Relaxed structures: Rh3Ni7

Biaxial strain was applied to Rh3Ni7 in the (100) plane. Positive strain is tensile. Indices refer to the conventional cell of the ordered crystal (C2/m). On the cubic axes of the simpler crystal in which Ni and Rh aren't told apart, (100) is of the type {110}. The atoms and the rest of the lattice relaxed, so that the only stress is the imposed one.

Rh3Ni7 (C2/m), -2% biaxial strain in the (100) plane, spin-polarized, relaxed in PBEsol (VASP):
{"group": "C2/m", "cell": {"a": 13.117, "b": 3.506, "c": 4.958, "beta": 101.2}, "sites": [["Ni", "2a", 0, 0, 0], ["Ni", "4i", 0.0988, 0.5, 0.3009], ["Ni", "4i", 0.0991, 0.5, 0.8008], ["Ni", "4i", 0.1985, 0, 0.5969], ["Rh", "2c", 0, 0, 0.5], ["Rh", "4i", 0.198, 0, 0.1039]]}

Rh3Ni7 (C2/m), -1% biaxial strain in the (100) plane, spin-polarized, relaxed in PBEsol (VASP):
{"group": "C2/m", "cell": {"a": 13.009, "b": 3.542, "c": 5.009, "beta": 101.35}, "sites": [["Ni", "2a", 0, 0, 0], ["Ni", "4i", 0.0989, 0.5, 0.3012], ["Ni", "4i", 0.0989, 0.5, 0.8009], ["Ni", "4i", 0.199, 0, 0.5972], ["Rh", "2c", 0, 0, 0.5], ["Rh", "4i", 0.1982, 0, 0.1041]]}

Rh3Ni7 (C2/m), +1% biaxial strain in the (100) plane, spin-polarized, relaxed in PBEsol (VASP):
{"group": "C2/m", "cell": {"a": 12.829, "b": 3.614, "c": 5.11, "beta": 101.56}, "sites": [["Ni", "2a", 0, 0, 0], ["Ni", "4i", 0.0983, 0.5, 0.801], ["Ni", "4i", 0.0989, 0.5, 0.3015], ["Ni", "4i", 0.1999, 0, 0.5979], ["Rh", "2c", 0, 0, 0.5], ["Rh", "4i", 0.1987, 0, 0.1047]]}

Rh3Ni7 (C2/m), +2% biaxial strain in the (100) plane, spin-polarized, relaxed in PBEsol (VASP):
{"group": "C2/m", "cell": {"a": 12.754, "b": 3.65, "c": 5.16, "beta": 101.65}, "sites": [["Ni", "2a", 0, 0, 0], ["Ni", "4i", 0.098, 0.5, 0.8011], ["Ni", "4i", 0.0989, 0.5, 0.3017], ["Ni", "4i", 0.2003, 0, 0.5983], ["Rh", "2c", 0, 0, 0.5], ["Rh", "4i", 0.1989, 0, 0.105]]}

Rh3Ni7 (C2/m), +2% biaxial strain in the (100) plane, other dimensions held, spin-polarized, relaxed in PBEsol (VASP):
{"group": "C2/m", "cell": {"a": 12.924, "b": 3.65, "c": 5.16, "beta": 101.69}, "sites": [["Ni", "2a", 0, 0, 0], ["Ni", "4i", 0.0984, 0.5, 0.8009], ["Ni", "4i", 0.0988, 0.5, 0.3011], ["Ni", "4i", 0.1999, 0, 0.5979], ["Rh", "2c", 0, 0, 0.5], ["Rh", "4i", 0.1989, 0, 0.1048]]}
